Monoclinic Mg2Pd3Au3 from first principles

Mg2Pd3Au3 was modelled from MgAg3 (Pmmn) by replacing Ag by Pd, then making a 2 + 2 superlattice of Pd and Au (100) planes ({0001} on the underlying hexagonal axes).

How was it computed?
VASP relaxed the cell in r2SCAN, with PBE PAW potentials (Mg, Pd, Au), a 450 eV cutoff, Gaussian smearing of 0.1 eV. A copy was also relaxed with PBEsol (VASP) and the machine-learned potential PET-OMat-S.

Computing times, on virtual CPUs of a shared Intel Xeon server
Method | k-points | One run
r2SCAN (VASP) | 6×6×3 | 4.3 min on 4 CPUs
PBEsol (VASP) | 6×6×3 | 4.1 min on 2 CPUs
MGGAC (VASP) | 6×6×3 | 3.3 min on 4 CPUs
PET-OMat-S | n/a | under 1 s on 1 CPU
One run is the wall time to compute the 16-atom cell from scratch, at fixed geometry with those k-points, plus any analysis of its bands, orbitals and charges, which differs between methods.

The density of states is a broadened average over interpolated bands, and can be 20% or more from the value at the Fermi level itself.

Where are the atoms?
The crystal is monoclinic (P21/m). Its primitive cell in POSCAR format:
Mg2Pd3Au3
1.0
0 -4.934 -0.0032
-5.6896 0 0
0 -0.006 -9.2961
Mg Au Pd
4 6 6
Direct
0.833 0.5 0.7637
0.8344 0.5 0.2377
0.1656 0 0.0123
0.167 0 0.4863
0.8323 0 0.7545
0.1677 0.5 0.4955
0.3302 0.2519 0.7553
0.6698 0.2481 0.4947
0.3302 0.7481 0.7553
0.6698 0.7519 0.4947
0.8225 0 0.2462
0.1775 0.5 0.0038
0.3312 0.2526 0.248
0.6688 0.2474 0.002
0.3312 0.7474 0.248
0.6688 0.7526 0.002

What does the calculation predict?
Property | Method and value
Formation energy (eV/atom) | r2SCAN gives −0.466, PBEsol gives −0.456, PET-OMat-S gives −0.472
Volume per atom (Å³) | r2SCAN gives 16.31, PBEsol gives 15.95, PET-OMat-S gives 16.74
Bulk modulus (GPa) | PET-OMat-S gives 115
Density of states within 0.4 eV of E_F (states/eV per atom) | r2SCAN gives 0.35, PBEsol gives 0.39

It has no band gap in r2SCAN.

What is known of its stability?
At 0 K, PET-OMat-S finds no imaginary vibration in a supercell of 64 atoms.